AuCu7O4 (P2/m)

AuCu7O4 was modelled from AgCu7O4 (P2/m; itself made from Cu2O by substitution) by replacing Ag by Au.

Structure relaxed by PBEsol in the program VASP. Also run on that structure: the hybrid B3LYP (VASP) and r2SCAN (VASP). Relaxed separately: the machine-learned potential MACE-MPA-0+D3(BJ).

Computing times, on virtual CPUs of a shared server
Method | k-points | One run
PBEsol (VASP) | 6×4×4 | 3.5 min on 2 CPUs
r2SCAN (VASP) | 6×4×4 | 5.8 min on 4 CPUs
B3LYP (VASP) | 3×3×2 | 13 min on 4 CPUs
MACE-MPA-0+D3(BJ) | n/a | under 1 s on 1 CPU
One run is the wall time to compute the 12-atom cell from scratch, at fixed geometry with those k-points, plus any analysis of its bands, orbitals and charges, which differs between methods.

data_AuCu7O4
_symmetry_space_group_name_H-M 'P2/m'
_symmetry_Int_Tables_number 10
_cell_length_a 4.283
_cell_length_b 5.922
_cell_length_c 6.24
_cell_angle_alpha 90
_cell_angle_beta 92.65
_cell_angle_gamma 90
loop_
_atom_site_label
_atom_site_fract_x
_atom_site_fract_y
_atom_site_fract_z
O1 0.2254 0 0.2573
O2 0.7314 0.5 0.2621
Cu1 0 0 0.5
Cu2 0.4759 0.2507 0.2635
Cu3 0 0 0
Cu4 0 0.5 0.5
Au1 0 0.5 0

Property | Method and value
Band gap (eV) | PBEsol gives 0.40, B3LYP gives 2.23, r2SCAN gives 0.64
Formation energy (eV/atom) | PBEsol gives −0.351, MACE-MPA-0+D3(BJ) gives −0.349
Volume per atom (Å³) | PBEsol gives 13.18, MACE-MPA-0+D3(BJ) gives 13.20
Harmonic-mean electron mass (m_e) | PBEsol gives 1.763
Harmonic-mean hole mass (m_e) | PBEsol gives 0.33

In PBEsol the gap is direct; the valence edge is mainly Cu d.

At 0 K, MACE-MPA-0+D3(BJ) finds almost no stiffness against one strain.